Crystal record: NiCu8 (I4/mmm)

The starting structure is a calculated one from the Alexandria database (agm002296881).

How was it computed?
Structure relaxed by r2SCAN in our DFT code. Also run on that structure: the hybrid HSE06 (our DFT code). Relaxed separately: PBEsol (our DFT code) and the machine-learned potential PET-OMat-S.

Computing times, on virtual CPUs of a shared Intel Xeon server
Method | k-points | One run
r2SCAN (our DFT code) | 10×10×10 | 98 s on 2 CPUs
r2SCAN (VASP) | 10×10×10 | not given
PBEsol (our DFT code) | 10×10×10 | 96 s on 1 CPU
r2SCAN+rVV10 (our DFT code) | 10×10×10 | 1.7 min on 1 CPU
HSE06 (our DFT code) | 10×10×10 | 2.1 min on 16 CPUs
PET-OMat-S | n/a | under 1 s on 1 CPU
PBEsol+DMFT (w2dynamics) | 10×10×10 | not given
One run is the wall time to compute the 9-atom cell from scratch, at fixed geometry with those k-points, plus any analysis of its bands, orbitals and charges, which differs between methods. DMFT's k-points and times are for primitive cells, which can have fewer atoms, and one run covers its bands and all the iterations of its loop.

The properties listed below are for a state with no moment on Ni. HSE06 tends to make a metal's bands too wide and its moments too large, so a GGA is often nearer to measurement. The density of states is a broadened average over interpolated bands, and can be 20% or more from the value at the Fermi level itself.

Where are the atoms?
data_NiCu8
_symmetry_space_group_name_H-M 'I4/mmm'
_symmetry_Int_Tables_number 139
_cell_length_a 7.548
_cell_length_b 7.548
_cell_length_c 3.568
_cell_angle_alpha 90
_cell_angle_beta 90
_cell_angle_gamma 90
loop_
_atom_site_label
_atom_site_fract_x
_atom_site_fract_y
_atom_site_fract_z
Ni1 0 0 0
Cu1 0.3344 0.3344 0
Cu2 0 0.3321 0

What is known of its stability?
At 0 K, PBEsol finds no imaginary vibration at the zone centre.

What does the calculation predict?
Property | r2SCAN | HSE06 | PBEsol | PET-OMat-S
Formation energy (eV/atom) | 0.008 | n/a | 0.000 | −0.001
Volume per atom (Å³) | 11.29 | n/a | 11.18 | 11.64
Bulk modulus (GPa) | n/a | n/a | 176 | 151
Density of states at E_F (states/eV per atom) | 0.31 | 0.22 | 0.32 | n/a
Shear modulus (GPa) | n/a | n/a | 67 | 54
Debye temperature from elasticity (K) | n/a | n/a | 400 | 363
Highest phonon at Γ (cm⁻¹) | n/a | n/a | 242 | 230

It has no band gap in r2SCAN. It has none in HSE06 either. Dynamical mean-field theory (PBEsol+DMFT in w2dynamics; U = 8.5 eV and J = 0.93 eV on Ni d) describes the paramagnet at 600 K. Such results depend on U and J. The paramagnet is a Fermi liquid. It has a mass enhancement of 1.2 and no large unscreened d moment.